Computed properties of BaSrFeRuO6 (R-3m)

This crystal was built from SrFeO3 (Pm-3m) by replacing 50% of the Fe by Ru in an ordered pattern, then making a 2 + 2 superlattice of Sr and Ba (111) planes.

We optimised the atoms and lattice with plane-wave HSE06 in our DFT code, keeping the symmetry. For comparison we relaxed it with r2SCAN (our DFT code) and PBEsol+U (our DFT code; an effective U of 4.5 eV on Fe d (orthogonalised atomic orbitals)).

Computing times, on virtual CPUs of a shared AMD EPYC server
Method | k-points | One run
HSE06 (our DFT code) | 7×7×7 | 2.2 min on 16 CPUs
r2SCAN (our DFT code) | 7×7×7 | 3.3 min on 2 CPUs
PBEsol+U (our DFT code) | 7×7×7 | 1.7 min on 2 CPUs
OFR2 (VASP) | 7×7×7 | not given
PBEsol+DMFT (w2dynamics) | 8×8×8 | not given
One run is the wall time to compute the 20-atom cell from scratch, at fixed geometry with those k-points, plus any analysis of its bands, orbitals and charges, which differs between methods. DMFT's k-points and times are for primitive cells, which can have fewer atoms, and one run covers its bands and all the iterations of its loop.

Bulk BaSrFeRuO6 (2 + 2 superlattice) was computed with parallel spins. At its relaxed geometry under PBEsol, one antiparallel start ends about 65 meV per magnetic atom higher, and no other order was tried. That test may not hold for HSE06, which finds much larger moments.

data_BaSrFeRuO6
_symmetry_space_group_name_H-M 'R-3m'
_symmetry_Int_Tables_number 166
_cell_length_a 5.604
_cell_length_b 5.604
_cell_length_c 27.401
_cell_angle_alpha 90
_cell_angle_beta 90
_cell_angle_gamma 120
loop_
_atom_site_label
_atom_site_fract_x
_atom_site_fract_y
_atom_site_fract_z
O1 0.3361 0.168 0.0438
O2 0.5045 0.0089 0.1256
Ru1 0 0 0.2489
Fe1 0 0 0
Fe2 0 0 0.5
Ba1 0 0 0.3754
Sr1 0 0 0.1256

At 0 K, the machine-learned potential PET-OMat-S finds no imaginary vibration in a supercell of 80 atoms.

Band gap (eV): HSE06 gives 1.48, r2SCAN gives 0.20, PBEsol+U gives 0.00
Formation energy (eV/atom): HSE06 gives −2.054, r2SCAN gives −2.190
Spin moment per atom (μB): HSE06 gives 0.80, r2SCAN gives 0.80, PBEsol+U gives 0.71
Volume per atom (Å³): HSE06 gives 12.42, r2SCAN gives 12.55, PBEsol+U gives 12.34

Dynamical mean-field theory (PBEsol+DMFT in w2dynamics; U = 7.2 eV and J = 0.82 eV on Fe d; U = 4.8 eV and J = 0.62 eV on Ru d; a static U of 8 eV on O p) describes the paramagnet at 600 K. Such results depend on U and J, and a gap is typically 0.6 eV off. The paramagnet is an insulator, whose states are 50% Ru and Fe d just below the gap and 74% just above. It has a gap of about 0.9 eV and unscreened d moments of up to 4.6 μB.